Cd5HgSe2Te4 (P3m1)

The starting structure is that of CdTe (P6_3mc), with 1/3 of the Te replaced by Se and 1/6 of the Cd replaced by Hg in one ordered arrangement.

Method
The geometry is from PBE (VASP, 450 eV cutoff) under symmetry constraints. Single-point runs followed with the hybrid HSE06 (VASP) and MS2 (GPAW). Values from the machine-learned potential PET-MAD-S 1.6 follow a separate relaxation.

Computing times, on virtual CPUs of a shared server
Method | k-points | One run
PBE (VASP) | 6×6×1 | not given
MS2 (GPAW) | 6×6×1 | 2.3 min on 4 CPUs
HSE06 (VASP) | 4×4×1 | not given
PET-MAD-S 1.6 | n/a | under 1 s on 1 CPU
One run is the wall time to compute the 12-atom cell from scratch, at fixed geometry with those k-points, plus any analysis of its bands, orbitals and charges, which differs between methods.

Spin-orbit coupling is left out of the properties listed below, though the crystal holds Hg and Te.

Structure
The crystal is trigonal (P3m1). Its primitive cell in extended XYZ format, in Å:
12
Lattice="4.586 0 0 -2.293 -3.9716 0 0 0 -22.5334" pbc="T T T"
Se 0 0 -16.015
Se 0 0 -0.842
Cd 0 -2.648 -0.076
Cd 0 0 -18.709
Cd 0 -2.648 -15.266
Cd 0 -2.648 -7.421
Cd 0 0 -3.528
Te 0 -2.648 -19.734
Te 0 -2.648 -12.375
Te 0 0 -8.454
Te 0 -2.648 -4.562
Hg 0 0 -11.32

Hg has 4 Te at 2.85 to 2.87 Å.

Properties
Property | Method and value
Band gap (eV) | PBE gives 0.00, HSE06 gives 0.60, MS2 gives 0.11
Formation energy (eV/atom) | PBE gives −0.443, PET-MAD-S 1.6 gives −0.562
Volume per atom (Å³) | PBE gives 34.20, PET-MAD-S 1.6 gives 33.15
Bulk modulus (GPa) | PBE gives 37, PET-MAD-S 1.6 gives 40
Highest TO phonon at Γ (cm⁻¹) | PBE gives 178, PET-MAD-S 1.6 gives 186

It has no band gap in PBE. The force field Stillinger-Weber disagrees on the highest TO phonon at Γ, giving 238 cm⁻¹.

Stability
At 0 K, PBE finds no imaginary vibration at the zone centre.